Relaxed structures: Pb4Cd3SeTe6

In Pb4Cd3SeTe6, one Cd atom in 6 (site 2 of 2) was replaced by Na or Ga. All runs used one cell of 28 atoms, in which the atoms and the lattice relaxed.

Pb4Cd3SeTe6 (P-1), relaxed in r2SCAN:
{"group": "P-1", "cell": {"a": 4.464, "b": 7.691, "c": 13.295, "alpha": 85.17, "beta": 89.95, "gamma": 73.18}, "sites": [["Cd", "1a", 0, 0, 0], ["Cd", "2i", 0.2765, 0.4456, 0.1348], ["Pb", "2i", 0.1363, 0.7265, 0.5675], ["Pb", "2i", 0.4358, 0.1279, 0.7162], ["Se", "1f", 0.5, 0, 0.5], ["Te", "2i", 0.0803, 0.8365, 0.8042], ["Te", "2i", 0.2181, 0.5652, 0.3498], ["Te", "2i", 0.3579, 0.289, 0.9326]]}

Pb4Cd3SeTe6 (P-1), relaxed in PBEsol:
{"group": "P-1", "cell": {"a": 4.403, "b": 7.573, "c": 13.127, "alpha": 85.05, "beta": 89.92, "gamma": 73.15}, "sites": [["Cd", "1a", 0, 0, 0], ["Cd", "2i", 0.2752, 0.4473, 0.1352], ["Pb", "2i", 0.1359, 0.7266, 0.5678], ["Pb", "2i", 0.4368, 0.1256, 0.7162], ["Se", "1f", 0.5, 0, 0.5], ["Te", "2i", 0.0828, 0.8322, 0.8046], ["Te", "2i", 0.2176, 0.5662, 0.3493], ["Te", "2i", 0.3598, 0.2874, 0.9333]]}

Na substituting for Cd (site 2 of 2) in Pb4Cd3SeTe6 (P-1), 1 in 6, relaxed in r2SCAN:
28
Lattice="7.3998 2.2187 0.008 -0.0066 8.8967 -0.0185 -1.3265 4.422 13.2523" pbc="T T T"
Na 0 0 0
Cd -0.003 4.448 -0.009
Te 2.108 2.278 0.899
Te 2.056 6.601 0.904
Cd 3.899 4.446 1.787
Cd 3.884 8.893 1.778
Te 5.915 6.653 2.609
Te 5.864 11.097 2.722
Pb 0.565 2.21 3.738
Pb 0.551 6.669 3.723
Te 2.743 4.446 4.62
Te 2.717 8.876 4.625
Pb 4.808 6.662 5.733
Pb 4.783 11.115 5.7
Se -0.663 2.211 6.626
Se -0.667 6.659 6.617
Pb 1.283 4.422 7.542
Pb 1.259 8.875 7.508
Te 3.35 6.662 8.617
Te 3.324 11.092 8.622
Pb 5.516 8.868 9.518
Pb 5.501 13.328 9.504
Te 0.203 4.44 10.519
Te 0.152 8.884 10.632
Cd 2.182 6.644 11.464
Cd 2.167 11.091 11.455
Te 4.01 8.936 12.337
Te 3.959 13.26 12.343

Na substituting for Cd (site 2 of 2) in Pb4Cd3SeTe6 (P-1), 1 in 6, relaxed in PBEsol:
28
Lattice="7.2943 2.197 -0.0048 0.0002 8.7875 -0.0235 -1.3243 4.3588 13.0671" pbc="T T T"
Na 0 0 0
Cd 0 4.394 -0.012
Te 2.073 2.259 0.873
Te 2.025 6.498 0.888
Cd 3.812 8.778 1.746
Cd 3.865 4.384 1.753
Te 5.801 6.578 2.559
Te 5.75 10.964 2.655
Pb 0.532 2.179 3.683
Pb 0.524 6.584 3.679
Te 2.689 4.391 4.539
Te 2.673 8.768 4.539
Pb 4.729 6.58 5.638
Pb 4.705 10.978 5.627
Se -0.662 2.179 6.534
Se -0.662 6.573 6.522
Pb 1.265 4.365 7.412
Pb 1.241 8.763 7.4
Te 3.297 6.575 8.499
Te 3.281 10.953 8.5
Pb 5.446 8.759 9.36
Pb 5.439 13.164 9.356
Te 0.22 4.38 10.384
Te 0.169 8.765 10.48
Cd 2.159 6.565 11.293
Cd 2.106 10.96 11.285
Te 3.945 8.845 12.151
Te 3.897 13.084 12.166

Ga substituting for Cd (site 2 of 2) in Pb4Cd3SeTe6 (P-1), 1 in 6, relaxed in r2SCAN:
28
Lattice="7.3325 2.2288 0.0441 0.0018 8.9091 0.0021 -1.2544 4.4574 13.2388" pbc="T T T"
Ga 0 0 0
Cd 0.001 4.455 0.001
Te 1.99 2.183 0.89
Te 1.994 6.7 0.882
Cd 3.872 4.452 1.811
Cd 3.886 8.906 1.815
Te 5.862 6.688 2.629
Te 5.886 11.139 2.642
Pb 0.571 2.229 3.773
Pb 0.567 6.684 3.767
Te 2.739 4.457 4.639
Te 2.737 8.912 4.65
Pb 4.786 11.137 5.722
Pb 4.785 6.682 5.754
Se -0.627 2.229 6.619
Se -0.626 6.683 6.62
Pb 1.295 8.913 7.531
Pb 1.294 4.458 7.563
Te 3.343 6.684 8.635
Te 3.341 11.138 8.646
Pb 5.513 8.911 9.518
Pb 5.509 13.367 9.512
Te 0.194 4.457 10.643
Te 0.218 8.908 10.656
Cd 2.194 6.69 11.47
Cd 2.208 11.143 11.474
Te 4.086 8.895 12.403
Te 4.09 13.412 12.395

Ga substituting for Cd (site 2 of 2) in Pb4Cd3SeTe6 (P-1), 1 in 6, relaxed in PBEsol:
28
Lattice="7.2223 2.1953 0.0397 0.0004 8.7799 0.0074 -1.2457 4.4009 13.077" pbc="T T T"
Ga 0 0 0
Cd 0 4.39 0.004
Te 1.951 2.155 0.874
Te 1.946 6.598 0.862
Cd 3.793 4.388 1.794
Cd 3.804 8.776 1.795
Te 5.736 6.593 2.593
Te 5.764 10.979 2.593
Pb 0.537 2.199 3.72
Pb 0.539 6.589 3.719
Te 2.68 4.395 4.583
Te 2.683 8.786 4.587
Pb 4.707 6.588 5.678
Pb 4.709 10.977 5.652
Se -0.623 2.2 6.539
Se -0.623 6.59 6.542
Pb 1.27 8.788 7.446
Pb 1.268 4.399 7.473
Te 3.294 6.59 8.537
Te 3.297 10.981 8.542
Pb 5.438 8.787 9.405
Pb 5.44 13.177 9.404
Te 0.213 4.397 10.531
Te 0.241 8.783 10.532
Cd 2.173 6.6 11.329
Cd 2.184 10.988 11.33
Te 4.031 8.778 12.262
Te 4.026 13.221 12.25
